Relaxed structures: La2Zn7Ga

One point defect at a time was put into La2Zn7Ga: Zn vacancy (site 2 of 5); Zn vacancy (site 5 of 5). The perfect cell has 30 atoms. Its lattice was held, and the atoms relaxed.

La2Zn7Ga (P-4m2), relaxed in r2SCAN+SOC (our DFT code):
{"group": "P-4m2", "cell": {"a": 4.341, "c": 10.287}, "sites": [["Ga", "1d", 0, 0, 0.5], ["La", "2g", 0, 0.5, 0.2495], ["Zn", "1a", 0, 0, 0], ["Zn", "1b", 0.5, 0.5, 0], ["Zn", "1c", 0.5, 0.5, 0.5], ["Zn", "2g", 0, 0.5, 0.6318], ["Zn", "2g", 0, 0.5, 0.872]]}

La2Zn7Ga (P-4m2), relaxed in LDA (CP2K):
{"group": "P-4m2", "cell": {"a": 4.271, "c": 10.045}, "sites": [["Ga", "1d", 0, 0, 0.5], ["La", "2g", 0, 0.5, 0.2489], ["Zn", "1a", 0, 0, 0], ["Zn", "1b", 0.5, 0.5, 0], ["Zn", "1c", 0.5, 0.5, 0.5], ["Zn", "2g", 0, 0.5, 0.6319], ["Zn", "2g", 0, 0.5, 0.8724]]}

A neutral Zn vacancy (site 2 of 5) in La2Zn7Ga (P-4m2), 30-atom cell, relaxed in r2SCAN (our DFT code):
{"group": "C222", "cell": {"a": 6.144, "b": 18.431, "c": 10.274}, "sites": [["Ga", "2d", 0, 0, 0.5], ["Ga", "4h", 0, 0.3432, 0.5], ["La", "4k", 0.25, 0.25, 0.2649], ["La", "8l", 0.2482, 0.0831, 0.7631], ["Zn", "2a", 0, 0, 0], ["Zn", "2c", 0, 0.5, 0.5], ["Zn", "4g", 0, 0.1779, 0], ["Zn", "4g", 0, 0.3239, 0], ["Zn", "4h", 0, 0.1557, 0.5], ["Zn", "4k", 0.25, 0.25, 0.6146], ["Zn", "4k", 0.25, 0.25, 0.8553], ["Zn", "8l", 0.2465, 0.414, 0.111], ["Zn", "8l", 0.2481, 0.4203, 0.3557]]}

A neutral Zn vacancy (site 2 of 5) in La2Zn7Ga (P-4m2), 30-atom cell, relaxed in PBEsol (our DFT code):
{"group": "C222", "cell": {"a": 6.095, "b": 18.285, "c": 10.142}, "sites": [["Ga", "2d", 0, 0, 0.5], ["Ga", "4h", 0, 0.3444, 0.5], ["La", "4k", 0.25, 0.25, 0.2655], ["La", "8l", 0.2469, 0.0833, 0.764], ["Zn", "2a", 0, 0, 0], ["Zn", "2c", 0, 0.5, 0.5], ["Zn", "4g", 0, 0.1771, 0], ["Zn", "4g", 0, 0.3225, 0], ["Zn", "4h", 0, 0.1551, 0.5], ["Zn", "4k", 0.25, 0.25, 0.6129], ["Zn", "4k", 0.25, 0.25, 0.8534], ["Zn", "8l", 0.2395, 0.4153, 0.1087], ["Zn", "8l", 0.2479, 0.4208, 0.3533]]}

A neutral Zn vacancy (site 2 of 5) in La2Zn7Ga (P-4m2), 30-atom cell, relaxed in r2SCAN+SOC (our DFT code):
{"group": "C222", "cell": {"a": 6.138, "b": 18.415, "c": 10.287}, "sites": [["Ga", "2d", 0, 0, 0.5], ["Ga", "4h", 0, 0.3432, 0.5], ["La", "4k", 0.25, 0.25, 0.2648], ["La", "8l", 0.2483, 0.0831, 0.763], ["Zn", "2a", 0, 0, 0], ["Zn", "2c", 0, 0.5, 0.5], ["Zn", "4g", 0, 0.1779, 0], ["Zn", "4g", 0, 0.3239, 0], ["Zn", "4h", 0, 0.1558, 0.5], ["Zn", "4k", 0.25, 0.25, 0.6148], ["Zn", "4k", 0.25, 0.25, 0.8553], ["Zn", "8l", 0.2467, 0.414, 0.1112], ["Zn", "8l", 0.2482, 0.4203, 0.3557]]}

A neutral Zn vacancy (site 2 of 5) in La2Zn7Ga (P-4m2), 30-atom cell, relaxed in LDA (CP2K):
{"group": "C222", "cell": {"a": 6.04, "b": 18.121, "c": 10.045}, "sites": [["Ga", "2d", 0, 0, 0.5], ["Ga", "4h", 0, 0.3444, 0.5], ["La", "4k", 0.25, 0.25, 0.2651], ["La", "8l", 0.2486, 0.083, 0.7648], ["Zn", "2a", 0, 0, 0], ["Zn", "2c", 0, 0.5, 0.5], ["Zn", "4g", 0, 0.1776, 0], ["Zn", "4g", 0, 0.3229, 0], ["Zn", "4h", 0, 0.1552, 0.5], ["Zn", "4k", 0.25, 0.25, 0.6124], ["Zn", "4k", 0.25, 0.25, 0.8534], ["Zn", "8l", 0.2428, 0.4143, 0.1098], ["Zn", "8l", 0.2488, 0.4208, 0.3541]]}

A neutral Zn vacancy (site 5 of 5) in La2Zn7Ga (P-4m2), 30-atom cell, relaxed in r2SCAN (our DFT code):
29
Lattice="4.3441 -4.3441 0 8.6883 4.3441 0 0 0 10.2744" pbc="T T T"
Zn 10.86 0 1.188
Zn 2.178 0.007 1.32
Zn 6.51 -0.007 1.32
La 4.359 -2.159 2.543
La 4.33 2.159 2.543
La 8.688 2.172 2.605
Zn 10.86 0 3.708
Zn 2.164 -0.014 3.803
Zn 6.524 0.014 3.803
Zn 6.516 -2.172 5.152
Ga 4.344 0 5.155
Ga 8.72 0.004 5.151
Ga 13.001 -0.004 5.151
Zn 10.857 2.137 5.153
Zn 6.519 2.207 5.153
Zn 4.331 -2.18 6.524
Zn 8.702 -2.164 6.524
Zn 8.688 2.172 6.542
La 2.184 0.017 7.688
La 6.504 -0.017 7.688
La 10.86 0 7.74
Zn 4.282 -2.235 9.025
Zn 8.751 -2.109 9.025
Zn 8.641 0.197 10.236
Zn 6.708 2.12 10.236
Zn 10.668 2.224 10.236
Zn 8.736 4.147 10.236
Zn 6.516 -2.172 10.266
Zn 4.344 0 10.265

A neutral Zn vacancy (site 5 of 5) in La2Zn7Ga (P-4m2), 30-atom cell, relaxed in PBEsol (our DFT code):
29
Lattice="4.3098 -4.3098 0 8.6196 4.3098 0 0 0 10.1422" pbc="T T T"
Zn 10.774 0 1.166
Zn 2.159 0.004 1.296
Zn 6.46 -0.004 1.296
La 4.318 -2.147 2.509
La 4.302 2.147 2.509
La 8.62 2.155 2.548
Zn 2.141 -0.021 3.746
Zn 6.479 0.021 3.746
Zn 10.774 0 3.667
Zn 6.465 -2.155 5.07
Ga 4.31 0 5.074
Ga 8.646 0.068 5.111
Zn 10.703 2.128 5.114
Zn 6.536 2.182 5.114
Ga 8.593 4.242 5.111
Zn 4.278 -2.179 6.42
Zn 8.652 -2.131 6.42
Zn 8.62 2.155 6.661
La 2.193 0.045 7.582
La 6.426 -0.045 7.582
La 10.774 0 7.65
Zn 4.239 -2.223 8.905
Zn 8.69 -2.087 8.905
Zn 6.465 -2.155 10.13
Zn 4.31 0 10.13
Zn 8.574 0.22 10.065
Zn 6.688 2.106 10.062
Zn 10.552 2.204 10.062
Zn 8.665 4.089 10.065

A neutral Zn vacancy (site 5 of 5) in La2Zn7Ga (P-4m2), 30-atom cell, relaxed in r2SCAN+SOC (our DFT code):
29
Lattice="4.3405 -4.3405 0 8.6811 4.3405 0 0 0 10.2866" pbc="T T T"
Zn 10.851 0 1.194
Zn 2.178 0.008 1.324
Zn 6.503 -0.008 1.324
La 4.355 -2.157 2.543
La 4.326 2.157 2.543
La 8.681 2.17 2.608
Zn 10.851 0 3.713
Zn 2.163 -0.014 3.808
Zn 6.518 0.014 3.808
Zn 6.511 -2.17 5.16
Ga 4.341 0 5.162
Ga 8.712 -0.004 5.155
Ga 12.99 0.004 5.155
Zn 10.856 2.135 5.158
Zn 6.506 2.205 5.158
Zn 4.328 -2.177 6.537
Zn 4.353 2.177 6.537
Zn 8.681 2.17 6.534
La 2.18 0.015 7.698
La 6.501 -0.015 7.698
La 10.851 0 7.747
Zn 4.277 -2.234 9.037
Zn 8.744 -2.107 9.037
Zn 6.511 -2.17 10.278
Zn 4.341 0 10.276
Zn 8.634 0.195 10.25
Zn 6.701 2.119 10.251
Zn 10.661 2.221 10.251
Zn 8.728 4.146 10.25

A neutral Zn vacancy (site 5 of 5) in La2Zn7Ga (P-4m2), 30-atom cell, relaxed in LDA (CP2K):
29
Lattice="4.2712 -4.2712 0 8.5423 4.2712 0 0 0 10.0448" pbc="T T T"
Zn 10.678 0 1.163
Zn 2.138 0.003 1.279
Zn 6.404 -0.003 1.279
La 4.276 -2.131 2.469
La 4.266 2.131 2.469
La 8.542 2.136 2.537
Zn 10.678 0 3.638
Zn 2.128 -0.014 3.711
Zn 6.415 0.014 3.711
Zn 6.407 -2.136 5.028
Ga 4.271 0 5.033
Ga 8.566 0.032 5.051
Zn 10.646 2.11 5.053
Zn 6.438 2.161 5.053
Ga 8.519 4.239 5.051
Zn 4.254 -2.149 6.375
Zn 8.56 -2.122 6.375
Zn 8.542 2.136 6.497
La 2.159 0.028 7.527
La 6.384 -0.028 7.527
La 10.678 0 7.574
Zn 4.198 -2.207 8.836
Zn 8.616 -2.065 8.836
Zn 6.407 -2.136 10.032
Zn 4.271 0 10.032
Zn 8.502 0.22 9.98
Zn 6.629 2.092 9.978
Zn 10.456 2.179 9.978
Zn 8.582 4.051 9.98
